Relaxed structures: ZnCrPO5

One point defect at a time was put into ZnCrPO5: O vacancy (site 1 of 3); Zn vacancy; Li interstitial. The perfect cell has 32 atoms. Its lattice was held, and the atoms relaxed.

ZnCrPO5 (P-1), spin-polarized, relaxed in r2SCAN:
{"group": "P-1", "cell": {"a": 5.366, "b": 5.366, "c": 7.107, "alpha": 108.52, "beta": 108.52, "gamma": 95.61}, "sites": [["Cr", "1a", 0, 0, 0], ["Cr", "1b", 0, 0, 0.5], ["O", "2i", 0.0835, 0.9165, 0.75], ["O", "2i", 0.2177, 0.7289, 0.4141], ["O", "2i", 0.2709, 0.7821, 0.0858], ["O", "2i", 0.2969, 0.3355, 0.1411], ["O", "2i", 0.3356, 0.2968, 0.6411], ["P", "2i", 0.3521, 0.6478, 0.25], ["Zn", "2i", 0.3131, 0.6867, 0.75]]}

A neutral O vacancy (site 1 of 3) in ZnCrPO5 (P-1), 32-atom cell, spin-polarized, relaxed in r2SCAN:
31
Lattice="7.2077 0.0001 0.0036 -0.2394 -3.9751 -6.2624 -0.2393 3.9752 -6.2625" pbc="T T T"
O 0.481 -0.09 -11.935
Cr 2.275 0.003 -11.038
O 4.093 0.142 -10.136
Zn 5.108 -1.513 -9.617
O 1.435 0.632 -9.431
P 5.033 1.149 -9.411
O 5.983 0.112 -8.728
O 0.68 -1.939 -8.559
O 4.277 1.996 -8.381
Cr 0.581 -0.067 -7.891
O 4.031 -2.041 -7.428
O 0.47 1.955 -7.367
O 2.338 -0.177 -6.937
Zn 6.964 -2.184 -6.342
P 3.36 -1.203 -6.344
Zn 3.359 1.485 -6.344
P 6.964 2.877 -6.342
O 3.36 3.328 -6.344
O 4.382 -0.177 -5.753
O 2.69 -2.041 -5.26
O 6.252 1.955 -5.32
Cr 6.138 -0.067 -4.798
O 2.44 1.995 -4.309
O 6.038 -1.939 -4.131
O 0.736 0.111 -3.96
O 5.284 0.631 -3.258
P 1.686 1.149 -3.278
Zn 1.615 -1.512 -3.069
O 2.626 0.143 -2.552
Cr 4.445 0.003 -1.65
O 6.239 -0.091 -0.754

A neutral O vacancy (site 1 of 3) in ZnCrPO5 (P-1), 32-atom cell, spin-polarized, relaxed in PBEsol:
31
Lattice="7.1941 0.0001 0.0012 -0.2369 -3.9647 -6.2406 -0.2368 3.9648 -6.2406" pbc="T T T"
O 0.493 -0.08 -11.895
Cr 2.273 0.002 -11.001
O 4.08 0.132 -10.1
Zn 5.104 -1.514 -9.581
O 1.434 0.615 -9.401
P 5.025 1.149 -9.377
O 5.979 0.103 -8.693
O 0.677 -1.923 -8.524
O 4.266 2.001 -8.34
Cr 0.582 -0.064 -7.863
O 4.027 -2.046 -7.417
O 0.472 1.939 -7.353
O 2.326 -0.17 -6.91
Zn 6.953 -2.155 -6.322
P 3.356 -1.205 -6.323
Zn 3.354 1.486 -6.323
P 6.953 2.868 -6.323
O 3.355 3.335 -6.323
O 4.385 -0.169 -5.737
O 6.241 1.939 -5.293
O 2.685 -2.046 -5.229
Cr 6.129 -0.064 -4.784
O 2.443 2.001 -4.308
O 6.032 -1.923 -4.124
O 0.732 0.102 -3.953
P 1.685 1.149 -3.27
O 5.278 0.615 -3.245
Zn 1.61 -1.514 -3.064
O 2.631 0.134 -2.547
Cr 4.438 0.002 -1.646
O 6.218 -0.081 -0.752

A neutral Zn vacancy in ZnCrPO5 (P-1), 32-atom cell, spin-polarized, relaxed in r2SCAN:
31
Lattice="7.2077 0.0001 0.0036 -0.2394 -3.9751 -6.2624 -0.2393 3.9752 -6.2625" pbc="T T T"
O 0.492 -0.242 -11.843
Cr 2.255 -0.011 -11.052
O 4.111 0.166 -10.154
Zn 5.18 -1.485 -9.622
O 1.42 0.615 -9.376
P 5.037 1.201 -9.442
O 6.008 0.157 -8.757
O 0.664 -1.863 -8.583
O 4.225 1.996 -8.403
Cr 0.573 -0.014 -7.872
O 4.028 -2.049 -7.438
O 0.522 1.939 -7.369
O 2.351 -0.177 -6.952
P 3.359 -1.223 -6.344
O 6.963 -0.475 -6.339
Zn 3.361 1.484 -6.344
P 6.962 2.864 -6.342
O 3.36 3.341 -6.349
O 4.369 -0.179 -5.734
O 2.689 -2.048 -5.251
O 6.189 1.938 -5.321
Cr 6.147 -0.015 -4.818
O 2.502 1.996 -4.285
O 6.064 -1.863 -4.103
O 0.713 0.162 -3.931
O 5.299 0.612 -3.31
P 1.687 1.201 -3.247
Zn 1.532 -1.483 -3.069
O 2.612 0.163 -2.539
Cr 4.466 -0.012 -1.636
O 6.225 -0.236 -0.842

A neutral Zn vacancy in ZnCrPO5 (P-1), 32-atom cell, spin-polarized, relaxed in PBEsol:
31
Lattice="7.1941 0.0001 0.0012 -0.2369 -3.9647 -6.2406 -0.2368 3.9648 -6.2406" pbc="T T T"
O 0.517 -0.225 -11.827
Cr 2.238 -0.004 -11.01
O 4.074 0.157 -10.12
Zn 5.157 -1.496 -9.574
O 1.435 0.595 -9.392
P 5.024 1.195 -9.42
O 5.995 0.141 -8.748
O 0.671 -1.863 -8.526
O 4.225 2.006 -8.362
Cr 0.57 -0.028 -7.839
O 4.04 -2.052 -7.415
O 0.516 1.932 -7.369
O 2.354 -0.166 -6.947
P 3.355 -1.218 -6.324
O -0.24 -0.418 -6.323
Zn 3.358 1.488 -6.323
P 6.951 2.847 -6.322
O 3.355 3.363 -6.324
O 4.357 -0.168 -5.7
O 6.19 1.931 -5.28
O 2.669 -2.053 -5.234
Cr 6.141 -0.029 -4.809
O 2.49 2.006 -4.284
O 6.042 -1.864 -4.123
O 0.717 0.142 -3.9
O 5.278 0.594 -3.254
P 1.689 1.195 -3.227
Zn 1.552 -1.495 -3.073
O 2.637 0.155 -2.527
Cr 4.473 -0.004 -1.637
O 6.193 -0.219 -0.814

A neutral Li interstitial in ZnCrPO5 (P-1), 32-atom cell, spin-polarized, relaxed in r2SCAN:
33
Lattice="7.2077 0.0001 0.0036 -0.2394 -3.9751 -6.2624 -0.2393 3.9752 -6.2625" pbc="T T T"
Cr 2.291 -0.077 -11.177
O 4.201 0.197 -10.544
O 1.45 0.629 -9.595
P 5.036 1.08 -9.641
O 4.161 2.007 -8.795
O 5.889 0.134 -8.744
O 0.468 -1.994 -8.644
Zn 5.604 -1.781 -8.582
Cr 0.585 -0.083 -8.041
Li 2.706 1.58 -7.573
O 0.618 1.87 -7.521
O 2.417 -0.32 -7.342
O 4.158 -2.196 -7.243
P 6.917 2.723 -6.592
O 6.843 -0.831 -6.53
P 3.24 -1.239 -6.438
O 3.396 2.954 -6.423
Zn 0.216 -2.491 -6.046
O 6.119 1.802 -5.684
O 0.625 3.637 -5.737
O 2.279 -2.145 -5.626
O 4.092 -0.339 -5.548
Zn 4.204 1.737 -5.08
Cr 6.089 -0.103 -4.897
O 6.315 -2.039 -4.161
O 0.81 0.148 -4.087
O 2.508 2.03 -4.085
Zn 1.161 -1.588 -3.356
O 5.123 0.801 -3.387
P 1.667 1.105 -3.222
O 2.488 0.157 -2.346
Cr 4.376 -0.134 -1.737
O 6.286 -0.302 -1.148

A neutral Li interstitial in ZnCrPO5 (P-1), 32-atom cell, spin-polarized, relaxed in PBEsol:
33
Lattice="7.1941 0.0001 0.0012 -0.2369 -3.9647 -6.2406 -0.2368 3.9648 -6.2406" pbc="T T T"
O 0.402 -0.321 -11.925
Cr 2.291 -0.075 -11.131
O 4.179 0.2 -10.53
P 5.016 1.085 -9.615
O 1.475 0.611 -9.549
O 5.898 0.125 -8.746
O 4.153 1.994 -8.735
Zn 5.587 -1.768 -8.615
O 0.472 -2.028 -8.541
Cr 0.596 -0.074 -7.999
Li 2.665 1.611 -7.574
O 0.615 1.884 -7.502
O 4.168 -2.179 -7.252
O 2.434 -0.277 -7.274
O 6.85 -0.789 -6.479
P 6.911 2.72 -6.547
P 3.268 -1.23 -6.414
O 3.377 2.954 -6.392
Zn 0.249 -2.487 -6.15
O 2.303 -2.148 -5.597
O 6.123 1.778 -5.626
O 4.154 -0.349 -5.51
Zn 4.173 1.716 -5.082
Cr 6.085 -0.104 -4.878
O 6.284 -1.994 -4.163
O 0.759 0.138 -4.076
O 2.474 2.024 -4.077
Zn 1.107 -1.62 -3.387
O 5.117 0.773 -3.387
P 1.649 1.079 -3.201
O 2.488 0.109 -2.365
Cr 4.369 -0.136 -1.721
O 6.261 -0.276 -1.095
